Relaxed structures: In2PSb

In In2PSb, every Sb atom was replaced by N or Bi. Each began in the structure of In2PSb, and the atoms and the lattice relaxed within its symmetry.

In2PSb (P3m1), relaxed in r2SCAN (our DFT code):
{"group": "P3m1", "cell": {"a": 4.395, "c": 21.755}, "sites": [["In", "1a", 0, 0, 0.1882], ["In", "1a", 0, 0, 0.493], ["In", "1a", 0, 0, 0.8272], ["In", "1c", "2/3", "1/3", 0.0078], ["In", "1c", "2/3", "1/3", 0.3407], ["In", "1c", "2/3", "1/3", 0.6457], ["P", "1a", 0, 0, 0.3058], ["P", "1a", 0, 0, 0.6118], ["P", "1c", "2/3", "1/3", 0.459], ["Sb", "1a", 0, 0, 0.957], ["Sb", "1c", "2/3", "1/3", 0.1371], ["Sb", "1c", "2/3", "1/3", 0.7768]]}

In2PSb (P3m1), relaxed in BEEF-vdW (VASP):
{"group": "P3m1", "cell": {"a": 4.466, "c": 22.141}, "sites": [["In", "1a", 0, 0, 0.189], ["In", "1a", 0, 0, 0.4927], ["In", "1a", 0, 0, 0.8269], ["In", "1c", "2/3", "1/3", 0.0081], ["In", "1c", "2/3", "1/3", 0.3411], ["In", "1c", "2/3", "1/3", 0.645], ["P", "1a", 0, 0, 0.3061], ["P", "1a", 0, 0, 0.6111], ["P", "1c", "2/3", "1/3", 0.4589], ["Sb", "1a", 0, 0, 0.957], ["Sb", "1c", "2/3", "1/3", 0.1377], ["Sb", "1c", "2/3", "1/3", 0.7764]]}

In2PSb (P3m1), relaxed in r2SCAN+SOC (our DFT code):
{"group": "P3m1", "cell": {"a": 4.392, "c": 21.756}, "sites": [["In", "1a", 0, 0, 0.1878], ["In", "1a", 0, 0, 0.4935], ["In", "1a", 0, 0, 0.8274], ["In", "1c", "2/3", "1/3", 0.0076], ["In", "1c", "2/3", "1/3", 0.3403], ["In", "1c", "2/3", "1/3", 0.6462], ["P", "1a", 0, 0, 0.3055], ["P", "1a", 0, 0, 0.612], ["P", "1c", "2/3", "1/3", 0.4587], ["Sb", "1a", 0, 0, 0.957], ["Sb", "1c", "2/3", "1/3", 0.1369], ["Sb", "1c", "2/3", "1/3", 0.777]]}

In2PSb (P3m1), relaxed in HISS (our DFT code):
{"group": "P3m1", "cell": {"a": 4.358, "c": 21.526}, "sites": [["In", "1a", 0, 0, 0.1861], ["In", "1a", 0, 0, 0.4935], ["In", "1a", 0, 0, 0.8277], ["In", "1c", "2/3", "1/3", 0.0067], ["In", "1c", "2/3", "1/3", 0.3401], ["In", "1c", "2/3", "1/3", 0.648], ["P", "1a", 0, 0, 0.3048], ["P", "1a", 0, 0, 0.6123], ["P", "1c", "2/3", "1/3", 0.4588], ["Sb", "1a", 0, 0, 0.9574], ["Sb", "1c", "2/3", "1/3", 0.1366], ["Sb", "1c", "2/3", "1/3", 0.7781]]}

In2PN (P3m1), relaxed in r2SCAN (our DFT code):
{"group": "P3m1", "cell": {"a": 3.859, "c": 18.876}, "sites": [["In", "1a", 0, 0, 0.1301], ["In", "1a", 0, 0, 0.5124], ["In", "1a", 0, 0, 0.8461], ["In", "1c", "2/3", "1/3", 0.3222], ["In", "1c", "2/3", "1/3", 0.7023], ["In", "1c", "2/3", "1/3", 0.9874], ["N", "1a", 0, 0, 0.9605], ["N", "1c", "2/3", "1/3", 0.1017], ["N", "1c", "2/3", "1/3", 0.8178], ["P", "1a", 0, 0, 0.2665], ["P", "1a", 0, 0, 0.6464], ["P", "1c", "2/3", "1/3", 0.4565]]}

In2PN (P3m1), relaxed in BEEF-vdW (VASP):
{"group": "P3m1", "cell": {"a": 3.912, "c": 19.204}, "sites": [["In", "1a", 0, 0, 0.1321], ["In", "1a", 0, 0, 0.5121], ["In", "1a", 0, 0, 0.8456], ["In", "1c", "2/3", "1/3", 0.323], ["In", "1c", "2/3", "1/3", 0.7007], ["In", "1c", "2/3", "1/3", 0.9883], ["N", "1a", 0, 0, 0.9599], ["N", "1c", "2/3", "1/3", 0.1026], ["N", "1c", "2/3", "1/3", 0.8157], ["P", "1a", 0, 0, 0.268], ["P", "1a", 0, 0, 0.6453], ["P", "1c", "2/3", "1/3", 0.4568]]}

In2PN (P3m1), relaxed in r2SCAN+SOC (our DFT code):
{"group": "P3m1", "cell": {"a": 3.857, "c": 18.876}, "sites": [["In", "1a", 0, 0, 0.13], ["In", "1a", 0, 0, 0.5125], ["In", "1a", 0, 0, 0.8461], ["In", "1c", "2/3", "1/3", 0.3222], ["In", "1c", "2/3", "1/3", 0.7023], ["In", "1c", "2/3", "1/3", 0.9874], ["N", "1a", 0, 0, 0.9606], ["N", "1c", "2/3", "1/3", 0.1018], ["N", "1c", "2/3", "1/3", 0.8177], ["P", "1a", 0, 0, 0.2665], ["P", "1a", 0, 0, 0.6463], ["P", "1c", "2/3", "1/3", 0.4565]]}

In2PBi (P3m1), unstable to distortion according to a learned potential, relaxed in r2SCAN (our DFT code):
{"group": "P3m1", "cell": {"a": 4.451, "c": 22.188}, "sites": [["Bi", "1a", 0, 0, 0.9563], ["Bi", "1c", "2/3", "1/3", 0.1403], ["Bi", "1c", "2/3", "1/3", 0.7723], ["In", "1a", 0, 0, 0.1943], ["In", "1a", 0, 0, 0.4914], ["In", "1a", 0, 0, 0.8254], ["In", "1c", "2/3", "1/3", 0.01], ["In", "1c", "2/3", "1/3", 0.343], ["In", "1c", "2/3", "1/3", 0.6401], ["P", "1a", 0, 0, 0.3098], ["P", "1a", 0, 0, 0.6081], ["P", "1c", "2/3", "1/3", 0.4592]]}

In2PBi (P3m1), unstable to distortion according to a learned potential, relaxed in PBEsol (our DFT code):
{"group": "P3m1", "cell": {"a": 4.426, "c": 22.067}, "sites": [["Bi", "1a", 0, 0, 0.956], ["Bi", "1c", "2/3", "1/3", 0.1406], ["Bi", "1c", "2/3", "1/3", 0.7714], ["In", "1a", 0, 0, 0.1953], ["In", "1a", 0, 0, 0.4912], ["In", "1a", 0, 0, 0.8251], ["In", "1c", "2/3", "1/3", 0.0104], ["In", "1c", "2/3", "1/3", 0.3429], ["In", "1c", "2/3", "1/3", 0.6389], ["P", "1a", 0, 0, 0.3107], ["P", "1a", 0, 0, 0.6082], ["P", "1c", "2/3", "1/3", 0.4593]]}

In2PBi (P3m1), unstable to distortion according to a learned potential, relaxed in BEEF-vdW (VASP):
{"group": "P3m1", "cell": {"a": 4.534, "c": 22.663}, "sites": [["Bi", "1a", 0, 0, 0.9562], ["Bi", "1c", "2/3", "1/3", 0.1415], ["Bi", "1c", "2/3", "1/3", 0.7709], ["In", "1a", 0, 0, 0.1964], ["In", "1a", 0, 0, 0.4909], ["In", "1a", 0, 0, 0.8247], ["In", "1c", "2/3", "1/3", 0.0108], ["In", "1c", "2/3", "1/3", 0.3436], ["In", "1c", "2/3", "1/3", 0.6381], ["P", "1a", 0, 0, 0.311], ["P", "1a", 0, 0, 0.607], ["P", "1c", "2/3", "1/3", 0.4589]]}

In2PBi (P3m1), unstable to distortion according to a learned potential, relaxed in r2SCAN+SOC (our DFT code):
{"group": "P3m1", "cell": {"a": 4.442, "c": 22.325}, "sites": [["Bi", "1a", 0, 0, 0.9558], ["Bi", "1c", "2/3", "1/3", 0.141], ["Bi", "1c", "2/3", "1/3", 0.7705], ["In", "1a", 0, 0, 0.1963], ["In", "1a", 0, 0, 0.4913], ["In", "1a", 0, 0, 0.8249], ["In", "1c", "2/3", "1/3", 0.0109], ["In", "1c", "2/3", "1/3", 0.3436], ["In", "1c", "2/3", "1/3", 0.6382], ["P", "1a", 0, 0, 0.3108], ["P", "1a", 0, 0, 0.6075], ["P", "1c", "2/3", "1/3", 0.4591]]}

In2PBi (P3m1), unstable to distortion according to a learned potential, relaxed in HISS (our DFT code):
{"group": "P3m1", "cell": {"a": 4.415, "c": 21.978}, "sites": [["Bi", "1a", 0, 0, 0.9564], ["Bi", "1c", "2/3", "1/3", 0.14], ["Bi", "1c", "2/3", "1/3", 0.7728], ["In", "1a", 0, 0, 0.1935], ["In", "1a", 0, 0, 0.4918], ["In", "1a", 0, 0, 0.8256], ["In", "1c", "2/3", "1/3", 0.0097], ["In", "1c", "2/3", "1/3", 0.3426], ["In", "1c", "2/3", "1/3", 0.6407], ["P", "1a", 0, 0, 0.3092], ["P", "1a", 0, 0, 0.6087], ["P", "1c", "2/3", "1/3", 0.459]]}

In2PBi (P3m1), held on the lattice of In2PSb, relaxed in r2SCAN (our DFT code):
{"group": "P3m1", "cell": {"a": 4.395, "c": 21.753}, "sites": [["Bi", "1a", 0, 0, 0.956], ["Bi", "1c", "2/3", "1/3", 0.1402], ["Bi", "1c", "2/3", "1/3", 0.7717], ["In", "1a", 0, 0, 0.1945], ["In", "1a", 0, 0, 0.4911], ["In", "1a", 0, 0, 0.8252], ["In", "1c", "2/3", "1/3", 0.0099], ["In", "1c", "2/3", "1/3", 0.3428], ["In", "1c", "2/3", "1/3", 0.6395], ["P", "1a", 0, 0, 0.3106], ["P", "1a", 0, 0, 0.6086], ["P", "1c", "2/3", "1/3", 0.4598]]}

In2PBi (P3m1), held on the lattice of In2PSb, relaxed in PBEsol (our DFT code):
{"group": "P3m1", "cell": {"a": 4.369, "c": 21.635}, "sites": [["Bi", "1a", 0, 0, 0.9557], ["Bi", "1c", "2/3", "1/3", 0.1406], ["Bi", "1c", "2/3", "1/3", 0.7708], ["In", "1a", 0, 0, 0.1955], ["In", "1a", 0, 0, 0.4909], ["In", "1a", 0, 0, 0.8249], ["In", "1c", "2/3", "1/3", 0.0104], ["In", "1c", "2/3", "1/3", 0.3427], ["In", "1c", "2/3", "1/3", 0.6383], ["P", "1a", 0, 0, 0.3116], ["P", "1a", 0, 0, 0.6087], ["P", "1c", "2/3", "1/3", 0.46]]}

In2PBi (P3m1), held on the lattice of In2PSb, relaxed in BEEF-vdW (VASP):
{"group": "P3m1", "cell": {"a": 4.465, "c": 22.143}, "sites": [["Bi", "1a", 0, 0, 0.9558], ["Bi", "1c", "2/3", "1/3", 0.1413], ["Bi", "1c", "2/3", "1/3", 0.7703], ["In", "1a", 0, 0, 0.1964], ["In", "1a", 0, 0, 0.4907], ["In", "1a", 0, 0, 0.8245], ["In", "1c", "2/3", "1/3", 0.0107], ["In", "1c", "2/3", "1/3", 0.3433], ["In", "1c", "2/3", "1/3", 0.6376], ["P", "1a", 0, 0, 0.3118], ["P", "1a", 0, 0, 0.6077], ["P", "1c", "2/3", "1/3", 0.4597]]}

In2PBi (P3m1), held on the lattice of In2PSb, relaxed in r2SCAN+SOC (our DFT code):
{"group": "P3m1", "cell": {"a": 4.392, "c": 21.756}, "sites": [["Bi", "1a", 0, 0, 0.9556], ["Bi", "1c", "2/3", "1/3", 0.1407], ["Bi", "1c", "2/3", "1/3", 0.7704], ["In", "1a", 0, 0, 0.1958], ["In", "1a", 0, 0, 0.4911], ["In", "1a", 0, 0, 0.8246], ["In", "1c", "2/3", "1/3", 0.0103], ["In", "1c", "2/3", "1/3", 0.3432], ["In", "1c", "2/3", "1/3", 0.6379], ["P", "1a", 0, 0, 0.3116], ["P", "1a", 0, 0, 0.6086], ["P", "1c", "2/3", "1/3", 0.46]]}

In2PBi (P3m1), held on the lattice of In2PSb, relaxed in HISS (our DFT code):
{"group": "P3m1", "cell": {"a": 4.359, "c": 21.52}, "sites": [["Bi", "1a", 0, 0, 0.9562], ["Bi", "1c", "2/3", "1/3", 0.1399], ["Bi", "1c", "2/3", "1/3", 0.7723], ["In", "1a", 0, 0, 0.1937], ["In", "1a", 0, 0, 0.4915], ["In", "1a", 0, 0, 0.8254], ["In", "1c", "2/3", "1/3", 0.0097], ["In", "1c", "2/3", "1/3", 0.3423], ["In", "1c", "2/3", "1/3", 0.64], ["P", "1a", 0, 0, 0.3101], ["P", "1a", 0, 0, 0.6093], ["P", "1c", "2/3", "1/3", 0.4597]]}
